Relaxed structures: YScAlN3

One point defect at a time was put into YScAlN3: N vacancy (site 3 of 6); Al vacancy (6-fold site). The perfect cell has 24 atoms. Its lattice was held, and the atoms relaxed.

YScAlN3 (Pm), relaxed in PBE (VASP):
{"group": "Pm", "cell": {"a": 5.645, "b": 3.18, "c": 7.876, "beta": 92.14}, "sites": [["Al", "1a", 0.0047, 0, 0.0003], ["Al", "1b", 0.8646, 0.5, 0.3114], ["N", "1a", 0.3183, 0, 0.847], ["N", "1a", 0.6914, 0, 0.1692], ["N", "1a", 0.9792, 0, 0.4793], ["N", "1b", 0.1384, 0.5, 0.1514], ["N", "1b", 0.464, 0.5, 0.5165], ["N", "1b", 0.8459, 0.5, 0.8541], ["Sc", "1b", 0.1696, 0.5, 0.6741], ["Sc", "1b", 0.5158, 0.5, 0.0024], ["Y", "1a", 0.3328, 0, 0.3272], ["Y", "1a", 0.6754, 0, 0.6671]]}

A neutral N vacancy (site 3 of 6) in YScAlN3 (Pm), 24-atom cell, relaxed in PBE (VASP):
23
Lattice="0 -6.3608 0 5.6437 -3.1804 -0.1045 -0.1477 3.1804 7.8743" pbc="T T T"
Sc 2.784 -7.906 -0.031
Al 5.518 -6.361 -0.034
Sc 2.784 -4.816 -0.031
N 3.826 -6.361 1.129
N 0.84 -4.768 1.11
N 3.81 -3.18 1.124
N 0.84 -1.593 1.11
Sc 4.653 -7.957 2.487
Sc 4.653 -4.765 2.487
Y 1.823 -3.18 2.539
Y 1.79 0 2.594
N 2.938 -4.772 3.765
N 2.938 -1.589 3.765
N 0.026 -3.18 4.101
N 0.084 0 4.158
Y 3.669 -3.18 5.225
Y 3.652 0 5.208
Al 0.628 -1.685 5.346
Al 0.628 1.685 5.346
N 1.595 -3.18 6.508
N 4.759 -4.763 6.593
N 4.759 -1.598 6.593
Al 5.483 0 7.763

A neutral Al vacancy (6-fold site) in YScAlN3 (Pm), 24-atom cell, spin-polarized, relaxed in PBE (VASP):
23
Lattice="0 -6.3608 0 5.6437 -3.1804 -0.1045 -0.1477 3.1804 7.8743" pbc="T T T"
Al 5.584 -6.361 -0.075
N 3.772 -6.361 1.128
N 0.853 -4.64 1.206
N 3.636 -3.18 1.224
N 0.853 -1.721 1.206
Sc 4.637 -7.967 2.386
Sc 4.637 -4.755 2.386
Y 1.767 0 2.534
Y 1.791 -3.18 2.673
N 2.959 -4.818 3.779
N 2.959 -1.542 3.779
N 0.032 0 4.032
N 0.049 -3.18 4.148
Y 3.704 -3.18 5.166
Y 3.773 -6.361 5.315
Al 0.712 -1.6 5.435
Al 0.712 1.6 5.435
N 1.716 -3.18 6.402
N 4.756 -4.625 6.548
N 4.756 -1.736 6.548
N 1.661 0 6.477
Sc 2.507 -1.583 7.805
Sc 2.507 1.583 7.805
